Relaxed structures: Hf8C4N

In Hf8C4N, one C atom in 8 (site 1 of 2) was replaced by O or Si. All runs used one cell of 26 atoms, in which the atoms and the lattice relaxed.

O substituting for C (site 1 of 2) in Hf8C4N (R-3m), 1 in 8, relaxed in r2SCAN:
{"group": "R-3m", "cell": {"a": 6.506, "c": 31.6}, "sites": [["C", "3b", 0, 0, 0.5], ["C", "9d", 0, 0.5, 0.5], ["C", "9e", 0, 0.5, 0], ["Hf", "6c", 0, 0, 0.1266], ["Hf", "6c", 0, 0, 0.3732], ["Hf", "18h", 0.0067, 0.5033, 0.8734], ["Hf", "18h", 0.011, 0.5055, 0.3739], ["N", "6c", 0, 0, 0.2505], ["O", "3a", 0, 0, 0]]}

O substituting for C (site 1 of 2) in Hf8C4N (R-3m), 1 in 8, relaxed in PBEsol:
{"group": "R-3m", "cell": {"a": 6.462, "c": 31.387}, "sites": [["C", "3b", 0, 0, 0.5], ["C", "9d", 0, 0.5, 0.5], ["C", "9e", 0, 0.5, 0], ["Hf", "6c", 0, 0, 0.1265], ["Hf", "6c", 0, 0, 0.3735], ["Hf", "18h", 0.0068, 0.5034, 0.8735], ["Hf", "18h", 0.0106, 0.5053, 0.3739], ["N", "6c", 0, 0, 0.2505], ["O", "3a", 0, 0, 0]]}

Si substituting for C (site 1 of 2) in Hf8C4N (R-3m), 1 in 8, relaxed in r2SCAN:
{"group": "R-3m", "cell": {"a": 6.651, "c": 31.799}, "sites": [["C", "3b", 0, 0, 0.5], ["C", "9d", 0, 0.5, 0.5], ["C", "9e", 0, 0.5, 0], ["Hf", "6c", 0, 0, 0.1268], ["Hf", "6c", 0, 0, 0.3722], ["Hf", "18h", 0.0083, 0.5041, 0.8722], ["Hf", "18h", 0.0295, 0.5148, 0.3756], ["N", "6c", 0, 0, 0.2479], ["Si", "3a", 0, 0, 0]]}

Si substituting for C (site 1 of 2) in Hf8C4N (R-3m), 1 in 8, relaxed in PBEsol:
{"group": "R-3m", "cell": {"a": 6.604, "c": 31.602}, "sites": [["C", "3b", 0, 0, 0.5], ["C", "9d", 0, 0.5, 0.5], ["C", "9e", 0, 0.5, 0], ["Hf", "6c", 0, 0, 0.1267], ["Hf", "6c", 0, 0, 0.3723], ["Hf", "18h", 0.008, 0.504, 0.8722], ["Hf", "18h", 0.0295, 0.5148, 0.3758], ["N", "6c", 0, 0, 0.2478], ["Si", "3a", 0, 0, 0]]}
